Relaxed structures: SnPt2Se6

The amount of Sb in SnPt2Se6 was varied, by putting it in place of one Se atom (site 2 of 3) in cells of 36 and 9 atoms. In each cell the atoms and the lattice relaxed.

Sb substituting for Se (site 2 of 3) in SnPt2Se6 (P-3m1), 4.17% Sb, relaxed in r2SCAN+D3(BJ) (VASP):
{"group": "P3m1", "cell": {"a": 7.557, "c": 16.359}, "sites": [["Pt", "1b", "1/3", "2/3", 0.1539], ["Pt", "1b", "1/3", "2/3", 0.8475], ["Pt", "3d", 0.3333, 0.1666, 0.8478], ["Pt", "3d", 0.3333, 0.1667, 0.1545], ["Sb", "1a", 0, 0, 0.3844], ["Se", "1a", 0, 0, 0.0772], ["Se", "1a", 0, 0, 0.7694], ["Se", "1c", "2/3", "1/3", 0.2328], ["Se", "1c", "2/3", "1/3", 0.5933], ["Se", "1c", "2/3", "1/3", 0.9247], ["Se", "3d", 0.0022, 0.5011, 0.4013], ["Se", "3d", 0.1664, 0.3328, 0.2326], ["Se", "3d", 0.1668, 0.3336, 0.9247], ["Se", "3d", 0.1691, 0.3382, 0.599], ["Se", "3d", 0.5002, 0.0003, 0.7695], ["Se", "3d", 0.5005, 0.0009, 0.0773], ["Sn", "1b", "1/3", "2/3", 0.4992], ["Sn", "3d", 0.3298, 0.1649, 0.4992]]}

Sb substituting for Se (site 2 of 3) in SnPt2Se6 (P-3m1), 4.17% Sb, relaxed in rev-vdW-DF2 (VASP):
{"group": "P3m1", "cell": {"a": 7.657, "c": 15.813}, "sites": [["Pt", "1b", "1/3", "2/3", 0.1557], ["Pt", "1b", "1/3", "2/3", 0.8461], ["Pt", "3d", 0.3332, 0.1666, 0.846], ["Pt", "3d", 0.3334, 0.1667, 0.1552], ["Sb", "1a", 0, 0, 0.3807], ["Se", "1a", 0, 0, 0.0752], ["Se", "1a", 0, 0, 0.765], ["Se", "1c", "2/3", "1/3", 0.2364], ["Se", "1c", "2/3", "1/3", 0.5988], ["Se", "1c", "2/3", "1/3", 0.9256], ["Se", "3d", 0.0002, 0.5001, 0.7654], ["Se", "3d", 0.002, 0.501, 0.3964], ["Se", "3d", 0.1655, 0.3309, 0.2364], ["Se", "3d", 0.1666, 0.3333, 0.9258], ["Se", "3d", 0.1697, 0.3395, 0.6048], ["Se", "3d", 0.5002, 0.0003, 0.0757], ["Sn", "1b", "1/3", "2/3", 0.4989], ["Sn", "3d", 0.33, 0.165, 0.5001]]}

Sb substituting for Se (site 2 of 3) in SnPt2Se6 (P-3m1), 16.7% Sb, relaxed in r2SCAN+D3(BJ) (VASP):
9
Lattice="1.8663 -3.2325 0 1.8663 3.2325 0 0 0 17.6064" pbc="T T T"
Se 1.866 1.077 1.25
Pt 0 0 2.538
Se 1.866 -1.077 3.847
Sb 1.866 1.077 6.991
Sn 0 0 9.105
Se 1.866 -1.077 10.719
Se 1.866 1.077 13.628
Pt 0 0 14.931
Se 1.866 -1.077 16.219

Sb substituting for Se (site 2 of 3) in SnPt2Se6 (P-3m1), 16.7% Sb, relaxed in rev-vdW-DF2 (VASP):
9
Lattice="1.8852 -3.2652 0 1.8852 3.2652 0 0 0 16.9012" pbc="T T T"
Se 1.885 1.088 1.153
Pt 0 0 2.438
Se 1.885 -1.088 3.774
Sb 1.885 1.088 6.466
Sn 0 0 8.772
Se 1.885 -1.088 10.423
Se 1.885 1.088 13.039
Pt 0 0 14.349
Se 1.885 -1.088 15.641

Sb substituting for Se (site 2 of 3) in SnPt2Se6 (P-3m1), 16.7% Sb, relaxed in LDA (GPAW) (doubtful: it relaxed to a cell whose proportions differ from the given one's by over 8%):
9
Lattice="1.8692 -3.2376 0 1.8692 3.2376 0 0 0 15.8966" pbc="T T T"
Se 1.869 1.079 1.077
Pt 0 0 2.322
Se 1.869 -1.079 3.628
Sb 1.869 1.079 6.051
Sn 0 0 8.204
Se 1.869 -1.079 9.827
Se 1.869 1.079 12.21
Pt 0 0 13.482
Se 1.869 -1.079 14.734
